Computed properties of Ti2Pt6Cu3Ag (Cm)

Ti2Pt6Cu3Ag was built from TiPd3Au2 (Cmmm) by replacing Pd by Pt, then replacing Au by Ag, then replacing 75% of the Ag by Cu in an ordered pattern.

Method
Our DFT code relaxed the cell in r2SCAN, with our DFT code's soft PAW datasets, plane waves to 500 eV, Gaussian smearing of 0.1 eV. A copy was also relaxed with the hybrid HSE06 (our DFT code) and PBEsol (our DFT code).

Computing times, on virtual CPUs of a shared AMD EPYC server
Method | k-points | One run
r2SCAN (our DFT code) | 6×6×5 | 2.7 min on 1 CPU
r2SCAN (GPAW) | 6×6×5 | not given
PBEsol (our DFT code) | 6×6×5 | 1.8 min on 1 CPU
r2SCAN+SOC (our DFT code) | 6×6×5 | 2.1 min on 4 CPUs
HSE06 (our DFT code) | 6×6×5 | 2 min on 8 CPUs
PBEsol+DMFT (w2dynamics) | 6×6×6 | not given
One run is the wall time to compute the 12-atom cell from scratch, at fixed geometry with those k-points, plus any analysis of its bands, orbitals and charges, which differs between methods. DMFT's k-points and times are for primitive cells, which can have fewer atoms, and one run covers its bands and all the iterations of its loop.

HSE06 tends to make a metal's bands too wide and its moments too large, so a GGA is often nearer to measurement. The density of states is a broadened average over interpolated bands, and can be 20% or more from the value at the Fermi level itself.

Structure
The crystal is monoclinic (Cm). Its primitive cell in fractional coordinates:
a, b, c = 5.409, 5.409, 6.255 Å; α, β, γ = 103.45°, 76.55°, 94.46°
Ti 0.9996 0.0004 0.005
Ti 0.4992 0.5008 0.0004
Pt 0.4904 0.9929 0.0045
Pt 0.0071 0.5096 0.0045
Pt 0.3324 0.167 0.6684
Pt 0.833 0.6676 0.6684
Pt 0.6594 0.8231 0.3282
Pt 0.1769 0.3406 0.3282
Cu 0.1661 0.8339 0.334
Cu 0.6695 0.3305 0.3264
Cu 0.3325 0.6675 0.6691
Ag 0.8339 0.1661 0.663

Properties
Formation energy (eV/atom): r2SCAN gives −0.560, HSE06 gives −0.612, PBEsol gives −0.523
Volume per atom (Å³): r2SCAN gives 14.42, HSE06 gives 14.43, PBEsol gives 14.16
Bulk modulus (GPa): PBEsol gives 223
Density of states within 0.4 eV of E_F (states/eV per atom): r2SCAN gives 0.40, HSE06 gives 0.31, PBEsol gives 0.42

It has no band gap in r2SCAN, and the states at the Fermi level are mainly Pt d and Ti d. It has none in HSE06 either. Dynamical mean-field theory (PBEsol+DMFT in w2dynamics; U = 3.7 eV and J = 0.57 eV on Ti d) describes the paramagnet at 600 K. Such results depend on U and J. The paramagnet is a Fermi liquid. It has a mass enhancement of 1.1 and no large unscreened d moment.

Stability
At 0 K, PBEsol finds no imaginary vibration at the zone centre. Its r2SCAN energy of mixing from TiPt3Ag2 and TiPt3Cu2 in the Cmmm structure is +17 meV/atom.